Computed properties of In4Ga2AsP5 (Cm)

This crystal was modelled from In2GaP3 (Imm2; itself made from InP by substitution) by replacing 16.7% of the P by As in an ordered pattern.

Method
Structure relaxed by r2SCAN in the program VASP. Also run on that structure: the hybrid HSE06 (VASP). Relaxed separately: PBEsol (VASP).

Computing times, on virtual CPUs of a shared Intel Xeon server
Method | k-points | One run
r2SCAN (VASP) | 5×5×4 | not given
PBEsol (VASP) | 5×5×4 | not given
rSCAN (GPAW) | 5×5×4 | 14 min on 8 CPUs
HSE06 (VASP) | 3×3×2 | not given
One run is the wall time to compute the 12-atom cell from scratch, at fixed geometry with those k-points, plus any analysis of its bands, orbitals and charges, which differs between methods.

The formation energy's elemental references include orthorhombic P.

Structure
The crystal is monoclinic (Cm). Its primitive cell in POSCAR format:
In4Ga2AsP5
1.0
-2.9017 2.0428 -6.1259
2.9017 -2.0428 -6.1259
-5.8034 -4.0856 0
As P Ga In
1 5 2 4
Direct
0.3618 0.6382 0.8622
0.8624 0.1376 0.3622
0.0398 0.2769 0.8815
0.5418 0.7777 0.3819
0.7231 0.9602 0.8815
0.2223 0.4582 0.3819
0.5028 0.4972 0.4908
0.9905 0.0095 0.0028
0.1643 0.1634 0.5006
0.6703 0.6656 0.0021
0.3344 0.3297 0.0021
0.8366 0.8357 0.5006

Properties
Band gap (eV): r2SCAN gives 1.13, HSE06 gives 1.51, PBEsol gives 0.66
Formation energy (eV/atom): r2SCAN gives −0.405, PBEsol gives −0.253
Volume per atom (Å³): r2SCAN gives 24.21, PBEsol gives 23.95
Harmonic-mean electron mass (m_e): r2SCAN gives 0.079, PBEsol gives 0.052
Harmonic-mean hole mass (m_e): r2SCAN gives 0.18, PBEsol gives 0.13

In r2SCAN the gap is direct in this ordered cell; the valence edge is mainly P p; the conduction edge is mainly P s, In s and Ga s. The tight-binding model GFN1-xTB has no result, as it failed a test of convergence.

Stability
At 0 K, the machine-learned potential MACE-MPA-0 finds no imaginary vibration at the zone centre.